Relaxed structures: Ca2Ag8BiSb

Shear strain was applied to Ca2Ag8BiSb between [100] and [001]. The strain is the decrease of the right angle between them, in hundredths of a radian. Indices refer to the conventional cell of the ordered crystal (P-4m2). On the cubic axes of the simpler crystal in which Bi and Sb aren't told apart, [001] is of the type <100> and [100] is of the type <110>. Only the atoms relaxed in the strained cells.

Ca2Ag8BiSb (P-4m2), +2.25% shear strain between [100] and [001], relaxed in r2SCAN:
{"group": "Pm", "cell": {"a": 5.64, "b": 5.639, "c": 8.006, "beta": 91.29}, "sites": [["Ag", "1a", 0.2501, 0, 0.6255], ["Ag", "1a", 0.7477, 0, 0.6254], ["Ag", "1b", 0.2483, 0.5, 0.126], ["Ag", "1b", 0.7511, 0.5, 0.125], ["Ag", "2c", 0.5001, 0.2488, 0.8745], ["Ag", "2c", 0.9989, 0.2514, 0.3746], ["Bi", "1b", 0, 0.5, 0.7501], ["Ca", "1a", 0.0014, 0, 0.0058], ["Ca", "1b", 0.4989, 0.5, 0.4945], ["Sb", "1a", 0.5045, 0, 0.2494]]}

Ca2Ag8BiSb (P-4m2), +2.25% shear strain between [100] and [001], relaxed in PBEsol:
{"group": "Pm", "cell": {"a": 5.573, "b": 5.573, "c": 7.904, "beta": 91.29}, "sites": [["Ag", "1a", 0.2503, 0, 0.625], ["Ag", "1a", 0.748, 0, 0.6248], ["Ag", "1b", 0.249, 0.5, 0.126], ["Ag", "1b", 0.7505, 0.5, 0.1253], ["Ag", "2c", 0.5, 0.2488, 0.8751], ["Ag", "2c", 0.9991, 0.2507, 0.3744], ["Bi", "1b", 0.0004, 0.5, 0.75], ["Ca", "1a", 0.001, 0, 0.0051], ["Ca", "1b", 0.4992, 0.5, 0.4951], ["Sb", "1a", 0.5034, 0, 0.2497]]}

Ca2Ag8BiSb (P-4m2), +2.25% shear strain between [100] and [001], relaxed in HSE06:
{"group": "Pm", "cell": {"a": 5.673, "b": 5.673, "c": 8.059, "beta": 91.29}, "sites": [["Ag", "1a", 0.2501, 0, 0.6256], ["Ag", "1a", 0.7479, 0, 0.6253], ["Ag", "1b", 0.2483, 0.5, 0.1259], ["Ag", "1b", 0.7512, 0.5, 0.1251], ["Ag", "2c", 0.5001, 0.2489, 0.8746], ["Ag", "2c", 0.9989, 0.2514, 0.3746], ["Bi", "1b", 0, 0.5, 0.7501], ["Ca", "1a", 0.0013, 0, 0.0055], ["Ca", "1b", 0.499, 0.5, 0.4947], ["Sb", "1a", 0.5043, 0, 0.2495]]}

Ca2Ag8BiSb (P-4m2), +4.5% shear strain between [100] and [001], relaxed in r2SCAN:
{"group": "Pm", "cell": {"a": 5.641, "b": 5.639, "c": 8.007, "beta": 92.58}, "sites": [["Ag", "1a", 0.2487, 0, 0.6258], ["Ag", "1a", 0.7463, 0, 0.6253], ["Ag", "1b", 0.2479, 0.5, 0.1265], ["Ag", "1b", 0.751, 0.5, 0.1247], ["Ag", "2c", 0.5002, 0.2488, 0.8744], ["Ag", "2c", 0.9979, 0.2514, 0.3749], ["Bi", "1b", 0.9998, 0.5, 0.7507], ["Ca", "1a", 0.0028, 0, 0.0062], ["Ca", "1b", 0.4977, 0.5, 0.4948], ["Sb", "1a", 0.5095, 0, 0.2474]]}

Ca2Ag8BiSb (P-4m2), +4.5% shear strain between [100] and [001], relaxed in PBEsol:
{"group": "Pm", "cell": {"a": 5.574, "b": 5.573, "c": 7.906, "beta": 92.58}, "sites": [["Ag", "1a", 0.2493, 0, 0.6252], ["Ag", "1a", 0.747, 0, 0.6246], ["Ag", "1b", 0.2488, 0.5, 0.1264], ["Ag", "1b", 0.7503, 0.5, 0.125], ["Ag", "2c", 0.5001, 0.2488, 0.8751], ["Ag", "2c", 0.9983, 0.2508, 0.3745], ["Bi", "1b", 0.0007, 0.5, 0.75], ["Ca", "1a", 0.002, 0, 0.0053], ["Ca", "1b", 0.4983, 0.5, 0.4954], ["Sb", "1a", 0.5069, 0, 0.2489]]}

Ca2Ag8BiSb (P-4m2), +4.5% shear strain between [100] and [001], relaxed in HSE06:
{"group": "Pm", "cell": {"a": 5.675, "b": 5.673, "c": 8.06, "beta": 92.58}, "sites": [["Ag", "1a", 0.249, 0, 0.6259], ["Ag", "1a", 0.7468, 0, 0.6252], ["Ag", "1b", 0.248, 0.5, 0.1264], ["Ag", "1b", 0.7511, 0.5, 0.1247], ["Ag", "2c", 0.5002, 0.2488, 0.8746], ["Ag", "2c", 0.9977, 0.2514, 0.3748], ["Bi", "1b", 0.9999, 0.5, 0.7504], ["Ca", "1a", 0.0026, 0, 0.0059], ["Ca", "1b", 0.4979, 0.5, 0.495], ["Sb", "1a", 0.5089, 0, 0.2478]]}

Ca2Ag8BiSb (P-4m2), +6.75% shear strain between [100] and [001], relaxed in r2SCAN:
{"group": "Pm", "cell": {"a": 5.643, "b": 5.639, "c": 8.01, "beta": 93.87}, "sites": [["Ag", "1a", 0.2467, 0, 0.6265], ["Ag", "1a", 0.7444, 0, 0.6249], ["Ag", "1b", 0.2476, 0.5, 0.1275], ["Ag", "1b", 0.7513, 0.5, 0.1244], ["Ag", "2c", 0.5006, 0.2487, 0.8742], ["Ag", "2c", 0.9967, 0.2515, 0.3754], ["Bi", "1b", 0.9981, 0.5, 0.7529], ["Ca", "1a", 0.0048, 0, 0.0069], ["Ca", "1b", 0.496, 0.5, 0.4953], ["Sb", "1a", 0.5164, 0, 0.2424]]}

Ca2Ag8BiSb (P-4m2), +6.75% shear strain between [100] and [001], relaxed in PBEsol:
{"group": "Pm", "cell": {"a": 5.576, "b": 5.573, "c": 7.908, "beta": 93.87}, "sites": [["Ag", "1a", 0.2482, 0, 0.6256], ["Ag", "1a", 0.7458, 0, 0.6244], ["Ag", "1b", 0.2485, 0.5, 0.1267], ["Ag", "1b", 0.7503, 0.5, 0.1248], ["Ag", "2c", 0.5002, 0.2488, 0.875], ["Ag", "2c", 0.9975, 0.2508, 0.3747], ["Bi", "1b", 0.0009, 0.5, 0.7502], ["Ca", "1a", 0.003, 0, 0.0058], ["Ca", "1b", 0.4973, 0.5, 0.4958], ["Sb", "1a", 0.5105, 0, 0.2474]]}

Ca2Ag8BiSb (P-4m2), +6.75% shear strain between [100] and [001], relaxed in HSE06:
{"group": "Pm", "cell": {"a": 5.676, "b": 5.673, "c": 8.063, "beta": 93.87}, "sites": [["Ag", "1a", 0.2473, 0, 0.6264], ["Ag", "1a", 0.7452, 0, 0.6249], ["Ag", "1b", 0.2479, 0.5, 0.127], ["Ag", "1b", 0.7514, 0.5, 0.1244], ["Ag", "2c", 0.5005, 0.2487, 0.8745], ["Ag", "2c", 0.9966, 0.2514, 0.3752], ["Bi", "1b", 0.999, 0.5, 0.7517], ["Ca", "1a", 0.0041, 0, 0.0065], ["Ca", "1b", 0.4964, 0.5, 0.4955], ["Sb", "1a", 0.5145, 0, 0.2442]]}
